Trigonal YRu4As6P6 from first principles

YRu4As6P6 was modelled from YRu4P12 (Im-3) by replacing 50% of the P by As in an ordered pattern.

Structure relaxed by r2SCAN in the program VASP. Relaxed separately: the machine-learned potential SevenNet-l3i5.

Computing times, on virtual CPUs of a shared Intel Xeon server
Method | k-points | One run
r2SCAN (VASP) | 5×5×5 | not given
r2SCAN (GPAW) | 5×5×5 | 4.1 min on 8 CPUs
TPSS (VASP) | 5×5×5 | not given
SevenNet-l3i5 | n/a | under 1 s on 1 CPU
One run is the wall time to compute the 17-atom cell from scratch, at fixed geometry with those k-points, plus any analysis of its bands, orbitals and charges, which differs between methods.

The formation energy's elemental references include orthorhombic P. The density of states is a broadened average over interpolated bands, and can be 20% or more from the value at the Fermi level itself.

Property | Method and value
Formation energy (eV/atom) | r2SCAN gives −0.579, SevenNet-l3i5 gives −0.537
Volume per atom (Å³) | r2SCAN gives 16.74, SevenNet-l3i5 gives 16.95
Bulk modulus (GPa) | SevenNet-l3i5 gives 139
Density of states within 0.4 eV of E_F (states/eV per atom) | r2SCAN gives 0.26

It has no band gap in r2SCAN, and the states at the Fermi level are mainly Ru d and As p.

At 0 K, SevenNet-l3i5 finds no imaginary vibration at the zone centre. Its r2SCAN energy of mixing from YRu4P12 and YRu4As12 in the Im-3 structure is +31 meV/atom.

The crystal is trigonal, R-3 (No. 148, hexagonal axes), with a = 11.703 Å, c = 7.198 Å. Its sites are P 18f (0.5010, 0.1521, 0.003); As 18f (0.0720, 0.2864, 0.144); Y 3a (0, 0, 0); Ru 3b (0, 0, 1/2), 9d (0, 1/2, 1/2).